Relaxed structures: MoSSe

Sheets with different numbers of (0001) layers were taken from layered MoSSe, stacked as in the bulk. Each sheet stands free in vacuum, and its atoms and in-plane lattice relaxed.

MoSSe (P3m1), relaxed in r2SCAN+D3(BJ) (our DFT code):
{"group": "P3m1", "cell": {"a": 3.234, "c": 25.357}, "sites": [["Mo", "1a", 0, 0, 0.1213], ["Mo", "1a", 0, 0, 0.6214], ["Mo", "1c", "2/3", "1/3", 0.3814], ["Mo", "1c", "2/3", "1/3", 0.8713], ["S", "1a", 0, 0, 0.4415], ["S", "1a", 0, 0, 0.8114], ["S", "1c", "2/3", "1/3", 0.0613], ["S", "1c", "2/3", "1/3", 0.5615], ["Se", "1a", 0, 0, 0.3148], ["Se", "1a", 0, 0, 0.938], ["Se", "1c", "2/3", "1/3", 0.188], ["Se", "1c", "2/3", "1/3", 0.6881]]}

MoSSe (P3m1), relaxed in rVV10 (VASP):
{"group": "P3m1", "cell": {"a": 3.287, "c": 25.528}, "sites": [["Mo", "1a", 0, 0, 0.1209], ["Mo", "1a", 0, 0, 0.6211], ["Mo", "1c", "2/3", "1/3", 0.3821], ["Mo", "1c", "2/3", "1/3", 0.871], ["S", "1a", 0, 0, 0.4425], ["S", "1a", 0, 0, 0.8106], ["S", "1c", "2/3", "1/3", 0.0605], ["S", "1c", "2/3", "1/3", 0.5608], ["Se", "1a", 0, 0, 0.3145], ["Se", "1a", 0, 0, 0.9387], ["Se", "1c", "2/3", "1/3", 0.1886], ["Se", "1c", "2/3", "1/3", 0.6888]]}

A sheet of MoSSe (P3m1), 1 layer, relaxed in r2SCAN+D3(BJ) (our DFT code):
3
Lattice="3.2365 0 0 -1.6182 2.8029 0 0 0 16.2649" pbc="T T F"
S 1.618 0.934 6.524
Mo 0 0 8.046
Se 1.618 0.934 9.736

A sheet of MoSSe (P3m1), 1 layer, relaxed in rVV10 (VASP):
3
Lattice="3.2843 0 0 -1.6421 2.8443 0 0 0 16.2649" pbc="T T F"
S 1.642 0.948 6.498
Mo 0 0 8.039
Se 1.642 0.948 9.768

A sheet of MoSSe (P3m1), 2 layers, relaxed in r2SCAN+D3(BJ) (our DFT code):
6
Lattice="3.2353 0 0 -1.6176 2.8018 0 0 0 22.7451" pbc="T T F"
S 1.618 0.934 6.541
Mo 0 0 8.062
Se 1.618 0.934 9.753
Se 0 0 12.992
Mo 1.618 0.934 14.682
S 0 0 16.204

A sheet of MoSSe (P3m1), 2 layers, relaxed in rVV10 (VASP):
6
Lattice="3.2855 0 0 -1.6428 2.8453 0 0 0 22.7451" pbc="T T F"
S 1.643 0.948 6.478
Mo 0 0 8.019
Se 1.643 0.948 9.749
Se 0 0 12.996
Mo 1.643 0.948 14.725
S 0 0 16.266

A sheet of MoSSe (P3m1), 3 layers, relaxed in r2SCAN+D3(BJ) (our DFT code):
9
Lattice="3.2347 0 0 -1.6174 2.8014 0 0 0 29.0415" pbc="T T F"
S 1.617 0.934 6.556
Mo 0 0 8.077
Se 1.617 0.934 9.768
Se 0 0 13.005
Mo 1.617 0.934 14.694
S 0 0 16.214
S 1.617 0.934 19.275
Mo 0 0 20.796
Se 1.617 0.934 22.486

A sheet of MoSSe (P3m1), 3 layers, relaxed in rVV10 (VASP):
9
Lattice="3.2856 0 0 -1.6428 2.8455 0 0 0 29.0415" pbc="T T F"
S 1.643 0.948 6.472
Mo 0 0 8.013
Se 1.643 0.948 9.743
Se 0 0 12.981
Mo 1.643 0.948 14.711
S 0 0 16.252
S 1.643 0.948 19.296
Mo 0 0 20.837
Se 1.643 0.948 22.566

A sheet of MoSSe (P3m1), 5 layers, relaxed in r2SCAN+D3(BJ) (our DFT code):
15
Lattice="3.2348 0 0 -1.6174 2.8014 0 0 0 41.8113" pbc="T T F"
S 1.617 0.934 6.606
Mo 0 0 8.128
Se 1.617 0.934 9.818
Se 0 0 13.051
Mo 1.617 0.934 14.741
S 0 0 16.26
S 1.617 0.934 19.302
Mo 0 0 20.821
Se 1.617 0.934 22.511
S 0 0 25.643
Mo 1.617 0.934 27.163
Se 0 0 28.853
S 1.617 0.934 31.992
Mo 0 0 33.512
Se 1.617 0.934 35.202

A sheet of MoSSe (P3m1), 5 layers, relaxed in rVV10 (VASP):
15
Lattice="3.2869 0 0 -1.6435 2.8465 0 0 0 41.8113" pbc="T T F"
S 1.643 0.949 6.462
Mo 0 0 8.002
Se 1.643 0.949 9.732
Se 0 0 12.973
Mo 1.643 0.949 14.703
S 0 0 16.243
S 1.643 0.949 19.272
Mo 0 0 20.812
Se 1.643 0.949 22.541
S 0 0 25.671
Mo 1.643 0.949 27.212
Se 0 0 28.941
S 1.643 0.949 32.077
Mo 0 0 33.618
Se 1.643 0.949 35.345
